Crystal record: RuFe (Cmmm)

The starting structure is that of Fe (Im-3m), with half of the Fe replaced by Ru in one ordered arrangement.

Method
Structure relaxed by PBE in the program VASP. Also run on that structure: r2SCAN (VASP) and LDA (GPAW).

Computing times, on virtual CPUs of a shared server
Method | k-points | One run
PBE (VASP) | 15×15×8 | not given
LDA (GPAW) | 15×15×8 | 2.2 min on 2 CPUs
r2SCAN (VASP) | 15×15×8 | not given
One run is the wall time to compute the 2-atom cell from scratch, at fixed geometry with those k-points, plus any analysis of its bands, orbitals and charges, which differs between methods.

A machine-learned potential finds that this structure, once disturbed, distorts and gains at least 167 meV per atom. The density of states is a broadened average over interpolated bands, and can be 20% or more from the value at the Fermi level itself. The Fermi velocity is from interpolated bands, which at times puts it 10 to 20% too low. Bulk RuFe was computed with parallel spins. At its relaxed geometry under PBE, the lower of two antiparallel starts ends within 15 meV per magnetic atom, so the true order is left open.

Structure
data_RuFe
_symmetry_space_group_name_H-M 'Cmmm'
_symmetry_Int_Tables_number 65
_cell_length_a 2.855
_cell_length_b 4.376
_cell_length_c 4.232
_cell_angle_alpha 90
_cell_angle_beta 90
_cell_angle_gamma 90
loop_
_atom_site_label
_atom_site_fract_x
_atom_site_fract_y
_atom_site_fract_z
Fe1 0 0.5 0.5
Ru1 0 0 0

Properties
Property | PBE | r2SCAN | LDA
Formation energy (eV/atom) | 0.260 | n/a | n/a
Spin moment per atom (μB) | 1.65 | 2.01 | 1.52
Volume per atom (Å³) | 13.22 | n/a | n/a
Density of states at E_F (states/eV per atom) | 1.30 | 0.80 | 1.42
Mean Fermi velocity (10⁵ m/s) | 3.7 | 4.5 | 3.5

It has no band gap in PBE, and the states at the Fermi level are mainly Ru d and Fe d. The machine-learned potential SevenNet-0 has no result, as its cell changes shape by over a third as it relaxes.

Stability
In PBE it is unstable against its elements.